Relaxed structures: CdZnO2

In CdZnO2, every Cd atom was replaced by Mg or Hg. Each began in the structure of CdZnO2, and the atoms and the lattice relaxed within its symmetry.

CdZnO2 (C222), relaxed in r2SCAN:
{"group": "C222", "cell": {"a": 4.887, "b": 14.05, "c": 4.834}, "sites": [["Cd", "2b", 0, 0.5, 0], ["Cd", "4h", 0, 0.3303, 0.5], ["O", "4k", 0.25, 0.25, 0.7954], ["O", "8l", 0.2149, 0.0837, 0.2548], ["Zn", "2d", 0, 0, 0.5], ["Zn", "4g", 0, 0.1647, 0]]}

CdZnO2 (C222), relaxed in PBEsol:
{"group": "C222", "cell": {"a": 4.868, "b": 14.05, "c": 4.819}, "sites": [["Cd", "2b", 0, 0.5, 0], ["Cd", "4h", 0, 0.3305, 0.5], ["O", "4k", 0.25, 0.25, 0.7945], ["O", "8l", 0.2153, 0.0837, 0.2545], ["Zn", "2d", 0, 0, 0.5], ["Zn", "4g", 0, 0.1647, 0]]}

MgZnO2 (C222), relaxed in r2SCAN:
{"group": "C222", "cell": {"a": 4.527, "b": 13.743, "c": 4.554}, "sites": [["Mg", "2b", 0, 0.5, 0], ["Mg", "4h", 0, 0.3333, 0.5], ["O", "4k", 0.25, 0.25, 0.7473], ["O", "8l", 0.247, "5/12", 0.2502], ["Zn", "2d", 0, 0, 0.5], ["Zn", "4g", 0, 0.1666, 0]]}

MgZnO2 (C222), relaxed in PBEsol:
{"group": "C222", "cell": {"a": 4.521, "b": 13.776, "c": 4.557}, "sites": [["Mg", "2b", 0, 0.5, 0], ["Mg", "4h", 0, 0.3332, 0.5], ["O", "4k", 0.25, 0.25, 0.7489], ["O", "8l", 0.2483, 0.4167, 0.2504], ["Zn", "2d", 0, 0, 0.5], ["Zn", "4g", 0, 0.1665, 0]]}

HgZnO2 (C222), relaxed in r2SCAN:
{"group": "C222", "cell": {"a": 5.046, "b": 13.861, "c": 4.927}, "sites": [["Hg", "2b", 0, 0.5, 0], ["Hg", "4h", 0, 0.3281, 0.5], ["O", "4k", 0.25, 0.25, 0.8112], ["O", "8l", 0.2028, 0.0839, 0.2557], ["Zn", "2d", 0, 0, 0.5], ["Zn", "4g", 0, 0.1638, 0]]}

HgZnO2 (C222), relaxed in PBEsol:
{"group": "C222", "cell": {"a": 5.016, "b": 13.892, "c": 4.91}, "sites": [["Hg", "2b", 0, 0.5, 0], ["Hg", "4h", 0, 0.3282, 0.5], ["O", "4k", 0.25, 0.25, 0.8102], ["O", "8l", 0.2035, 0.0838, 0.2556], ["Zn", "2d", 0, 0, 0.5], ["Zn", "4g", 0, 0.1638, 0]]}

MgZnO2 (C222), held on the lattice of CdZnO2, relaxed in r2SCAN:
{"group": "C222", "cell": {"a": 4.887, "b": 14.048, "c": 4.834}, "sites": [["Mg", "2b", 0, 0.5, 0], ["Mg", "4h", 0, 0.3331, 0.5], ["O", "4k", 0.25, 0.25, 0.7499], ["O", "8l", 0.2489, 0.4166, 0.2507], ["Zn", "2d", 0, 0, 0.5], ["Zn", "4g", 0, 0.1664, 0]]}

MgZnO2 (C222), held on the lattice of CdZnO2, relaxed in PBEsol:
{"group": "C222", "cell": {"a": 4.868, "b": 14.05, "c": 4.819}, "sites": [["Mg", "2b", 0, 0.5, 0], ["Mg", "4h", 0, 0.333, 0.5], ["O", "4k", 0.25, 0.25, 0.7516], ["O", "8l", 0.2498, 0.0834, 0.2509], ["Zn", "2d", 0, 0, 0.5], ["Zn", "4g", 0, 0.1663, 0]]}
